Relaxed structures: SnGeSi4C4

Biaxial strain was applied to SnGeSi4C4 in the (010) plane. Positive strain is tensile. Indices refer to the conventional cell of the ordered crystal (Cm). The atoms and the rest of the lattice relaxed, so that the only stress is the imposed one.

SnGeSi4C4 (Cm), -1.2% biaxial strain in the (010) plane, relaxed in r2SCAN (VASP):
{"group": "Cm", "cell": {"a": 17.167, "b": 3.292, "c": 4.729, "beta": 105.48}, "sites": [["C", "2a", 0.0921, 0, 0.7789], ["C", "2a", 0.2026, 0.5, 0.476], ["C", "2a", 0.4099, 0.5, 0.6705], ["C", "2a", 0.4946, 0, 0.2537], ["Ge", "2a", 0.2989, 0, 0.0591], ["Si", "2a", 0.1872, 0, 0.6653], ["Si", "2a", 0.3052, 0.5, 0.394], ["Si", "2a", 0.4133, 0, 0.8965], ["Si", "2a", 0.4955, 0.5, 0.4778], ["Sn", "2a", 0.1008, 0.5, 0.0782]]}

SnGeSi4C4 (Cm), -1.2% biaxial strain in the (010) plane, relaxed in PBEsol (VASP):
{"group": "Cm", "cell": {"a": 17.164, "b": 3.27, "c": 4.723, "beta": 105.43}, "sites": [["C", "2a", 0.0917, 0, 0.779], ["C", "2a", 0.2021, 0.5, 0.4751], ["C", "2a", 0.4105, 0.5, 0.6712], ["C", "2a", 0.4948, 0, 0.2535], ["Ge", "2a", 0.2988, 0, 0.0562], ["Si", "2a", 0.1864, 0, 0.663], ["Si", "2a", 0.3055, 0.5, 0.4012], ["Si", "2a", 0.414, 0, 0.8955], ["Si", "2a", 0.4955, 0.5, 0.4765], ["Sn", "2a", 0.1008, 0.5, 0.0788]]}

SnGeSi4C4 (Cm), -2.4% biaxial strain in the (010) plane, relaxed in r2SCAN (VASP):
{"group": "Cm", "cell": {"a": 16.959, "b": 3.317, "c": 4.671, "beta": 105.48}, "sites": [["C", "2a", 0.092, 0, 0.7803], ["C", "2a", 0.2024, 0.5, 0.4771], ["C", "2a", 0.4097, 0.5, 0.6712], ["C", "2a", 0.4948, 0, 0.2549], ["Ge", "2a", 0.299, 0, 0.0609], ["Si", "2a", 0.1874, 0, 0.6647], ["Si", "2a", 0.3052, 0.5, 0.3921], ["Si", "2a", 0.4132, 0, 0.8953], ["Si", "2a", 0.4952, 0.5, 0.4768], ["Sn", "2a", 0.1011, 0.5, 0.0766]]}

SnGeSi4C4 (Cm), -2.4% biaxial strain in the (010) plane, relaxed in PBEsol (VASP):
{"group": "Cm", "cell": {"a": 16.955, "b": 3.296, "c": 4.666, "beta": 105.43}, "sites": [["C", "2a", 0.0916, 0, 0.7804], ["C", "2a", 0.202, 0.5, 0.4763], ["C", "2a", 0.4103, 0.5, 0.6723], ["C", "2a", 0.495, 0, 0.255], ["Ge", "2a", 0.2988, 0, 0.0581], ["Si", "2a", 0.1866, 0, 0.6622], ["Si", "2a", 0.3055, 0.5, 0.3995], ["Si", "2a", 0.4139, 0, 0.8941], ["Si", "2a", 0.4952, 0.5, 0.4751], ["Sn", "2a", 0.101, 0.5, 0.077]]}

SnGeSi4C4 (Cm), -3.6% biaxial strain in the (010) plane, relaxed in r2SCAN (VASP):
{"group": "Cm", "cell": {"a": 16.75, "b": 3.339, "c": 4.614, "beta": 105.48}, "sites": [["C", "2a", 0.0919, 0, 0.7814], ["C", "2a", 0.2023, 0.5, 0.4784], ["C", "2a", 0.4097, 0.5, 0.6723], ["C", "2a", 0.495, 0, 0.2563], ["Ge", "2a", 0.2989, 0, 0.0627], ["Si", "2a", 0.1875, 0, 0.6636], ["Si", "2a", 0.3052, 0.5, 0.3912], ["Si", "2a", 0.4132, 0, 0.8939], ["Si", "2a", 0.495, 0.5, 0.4755], ["Sn", "2a", 0.1013, 0.5, 0.0747]]}

SnGeSi4C4 (Cm), -3.6% biaxial strain in the (010) plane, relaxed in PBEsol (VASP):
{"group": "Cm", "cell": {"a": 16.747, "b": 3.331, "c": 4.608, "beta": 105.43}, "sites": [["C", "2a", 0.0916, 0, 0.782], ["C", "2a", 0.2019, 0.5, 0.478], ["C", "2a", 0.4101, 0.5, 0.6736], ["C", "2a", 0.4952, 0, 0.2567], ["Ge", "2a", 0.2989, 0, 0.0611], ["Si", "2a", 0.187, 0, 0.6617], ["Si", "2a", 0.3054, 0.5, 0.3963], ["Si", "2a", 0.4138, 0, 0.8925], ["Si", "2a", 0.4949, 0.5, 0.4736], ["Sn", "2a", 0.1013, 0.5, 0.0745]]}

SnGeSi4C4 (Cm), -3.6% biaxial strain in the (010) plane, other dimensions held, relaxed in r2SCAN (VASP):
{"group": "Cm", "cell": {"a": 16.75, "b": 3.261, "c": 4.614, "beta": 105.48}, "sites": [["C", "2a", 0.0917, 0, 0.7798], ["C", "2a", 0.2024, 0.5, 0.4772], ["C", "2a", 0.41, 0.5, 0.672], ["C", "2a", 0.4947, 0, 0.2551], ["Ge", "2a", 0.2989, 0, 0.0597], ["Si", "2a", 0.1872, 0, 0.664], ["Si", "2a", 0.3054, 0.5, 0.3951], ["Si", "2a", 0.4134, 0, 0.8943], ["Si", "2a", 0.495, 0.5, 0.4754], ["Sn", "2a", 0.1012, 0.5, 0.0774]]}

SnGeSi4C4 (Cm), -3.6% biaxial strain in the (010) plane, other dimensions held, relaxed in PBEsol (VASP):
{"group": "Cm", "cell": {"a": 16.747, "b": 3.251, "c": 4.608, "beta": 105.43}, "sites": [["C", "2a", 0.0913, 0, 0.7802], ["C", "2a", 0.2019, 0.5, 0.4765], ["C", "2a", 0.4106, 0.5, 0.673], ["C", "2a", 0.495, 0, 0.2552], ["Ge", "2a", 0.2988, 0, 0.0574], ["Si", "2a", 0.1864, 0, 0.6616], ["Si", "2a", 0.3057, 0.5, 0.402], ["Si", "2a", 0.414, 0, 0.8931], ["Si", "2a", 0.495, 0.5, 0.4736], ["Sn", "2a", 0.1012, 0.5, 0.0774]]}
